Relaxed structures: SiC

One point defect at a time was put into SiC: Si vacancy; H interstitial. The perfect cell has 54 atoms. Its lattice was held, and the atoms relaxed.

A neutral Si vacancy in SiC (F-43m), 54-atom cell, relaxed in PBE (GPAW):
{"group": "F-43m", "cell": {"a": 13.159}, "sites": [["C", "4c", 0.25, 0.25, 0.25], ["C", "16e", 0.0833, 0.0833, 0.5833], ["C", "16e", 0.0915, 0.0915, 0.9085], ["C", "24g", 0.0834, 0.25, 0.75], ["C", "48h", 0.0835, 0.0835, 0.2502], ["Si", "16e", 0.1666, 0.1666, 0.6666], ["Si", "16e", 0.1667, 0.1667, 0.3333], ["Si", "24f", 0, 0, 0.3332], ["Si", "48h", 0.0013, 0.1661, 0.1661]]}

A neutral H interstitial in SiC (F-43m), 54-atom cell, relaxed in PBE (GPAW):
55
Lattice="0 6.5797 6.5797 6.5797 0 6.5797 6.5797 6.5797 0" pbc="T T T"
C 2.177 0.009 2.183
C 4.388 2.219 2.183
Si 3.366 3.421 3.243
Si 7.555 7.61 3.243
Si 5.484 5.492 3.268
H 2.682 1.714 3.436
C 2.234 2.163 4.368
C 6.579 2.209 4.377
C 4.406 4.421 4.399
C 8.767 4.397 4.377
C 6.555 6.57 4.399
Si 5.495 3.298 5.483
Si 3.286 5.511 5.477
Si 7.677 5.481 5.483
Si 5.465 7.69 5.477
Si 9.904 7.651 5.523
Si 7.656 9.899 5.453
C 2.197 4.382 6.544
C 6.594 8.779 6.544
C 4.392 2.206 6.576
C 8.768 2.208 6.569
C 6.579 4.397 6.582
C 4.38 6.596 6.58
C 8.769 6.584 6.576
Si 5.494 9.886 7.648
Si 7.67 12.062 7.648
Si 7.678 3.298 7.668
Si 5.479 5.497 7.671
Si 9.876 5.495 7.66
Si 3.281 7.695 7.658
Si 7.678 7.689 7.666
Si 12.06 7.679 7.66
Si 9.866 9.878 7.666
C 6.567 2.207 8.763
C 4.376 4.401 8.759
C 8.769 4.409 8.763
C 6.574 6.6 8.759
C 10.965 6.59 8.762
C 8.771 8.785 8.759
C 6.581 10.974 8.756
Si 7.672 5.511 9.855
Si 5.489 7.694 9.862
Si 9.866 7.69 9.856
Si 7.676 9.879 9.858
Si 12.045 9.883 9.855
Si 9.861 12.067 9.862
C 6.58 4.396 10.936
C 4.386 6.589 10.952
C 8.771 6.595 10.954
C 10.96 8.784 10.954
Si 12.065 12.07 12.047
Si 7.675 7.69 12.05
Si 9.865 9.881 12.05
C 6.579 6.588 13.142
C 10.967 10.976 13.142
